Crystal record: NaSbS2 (R-3m)

NaSbS2 was derived from NaBiS2 (R-3m) by replacing Bi by Sb.

The geometry is from PBEsol (GPAW, 550 eV cutoff) under symmetry constraints. Single-point runs followed with G0W0@PBE (VASP). Values from the machine-learned potential MACE-MPA-0 follow a separate relaxation.

Computing times, on virtual CPUs of a shared server
Method | k-points | One run
PBEsol (GPAW) | 8×8×8 | 88 s on 2 CPUs
mBJ (VASP) | 8×8×8 | not given
HSE06@PBE (GPAW) | 5×5×5 | 6.3 min on 2 CPUs
G0W0@PBE (VASP) | 4×4×4 | not given
MACE-MPA-0 | n/a | under 1 s on 1 CPU
One run is the wall time to compute the 4-atom cell from scratch, at fixed geometry with those k-points, plus any analysis of its bands, orbitals and charges, which differs between methods.

The G0W0@PBE k-mesh misses a band edge, which was reached by a step of 0.25 eV along the PBEsol bands. The formation energy's elemental references include the S8 molecule.

Property | Method and value
Band gap (eV) | PBEsol gives 0.88, G0W0@PBE gives 1.55
Formation energy (eV/atom) | PBEsol gives −0.691, MACE-MPA-0 gives −0.652
Volume per atom (Å³) | PBEsol gives 22.34, MACE-MPA-0 gives 23.53
Bulk modulus (GPa) | MACE-MPA-0 gives 41
Shear modulus (GPa) | MACE-MPA-0 gives 23

In PBEsol the gap is indirect; the valence edge is mainly S p and Sb s; the conduction edge is mainly Sb p and S s.

The measured band gap is 1.46 eV (Harikesh et al., 2020; on samples of about this composition whose sites are disordered), while G0W0@PBE gives 1.55 eV.

At 0 K, PBEsol finds no imaginary vibration at the zone centre, though MACE-MPA-0 finds it unstable, with imaginary vibration in a supercell of 16 atoms (down to 53i cm⁻¹).

The crystal is trigonal, R-3m (No. 166, hexagonal axes), with a = 3.928 Å, c = 20.067 Å. Its sites are Na 3b (0, 0, 1/2); S 6c (0, 0, 0.2559); Sb 3a (0, 0, 0). Na has 6 S at 2.89 Å; Sb has 6 S at 2.75 Å.